Relaxed structures: VBO3

In VBO3, the spins of the V atoms were started parallel, alternating in sign from one plane of V to the next, or absent. The atoms, the lattice and the sizes of the moments relaxed in each state.

VBO3 (R-3c), spins ferromagnetic, relaxed in PBE (Quantum ESPRESSO):
{"group": "R-3c", "cell": {"a": 4.631, "c": 14.644}, "sites": [["B", "6a", 0, 0, 0.25], ["O", "18e", 0, 0.2989, 0.25], ["V", "6b", 0, 0, 0]]}

VBO3 (R-3c), spins alternating (0001) planes, relaxed in PBE (Quantum ESPRESSO):
{"group": "R-3c", "cell": {"a": 4.637, "c": 14.683}, "sites": [["B", "6a", 0, 0, 0.25], ["O", "18e", 0, 0.2984, 0.75], ["V", "6b", 0, 0, 0]]}

VBO3 (R-3c), no spin, relaxed in PBE (Quantum ESPRESSO):
{"group": "R-3c", "cell": {"a": 4.606, "c": 14.552}, "sites": [["B", "6a", 0, 0, 0.25], ["O", "18e", 0, 0.3008, 0.25], ["V", "6b", 0, 0, 0]]}
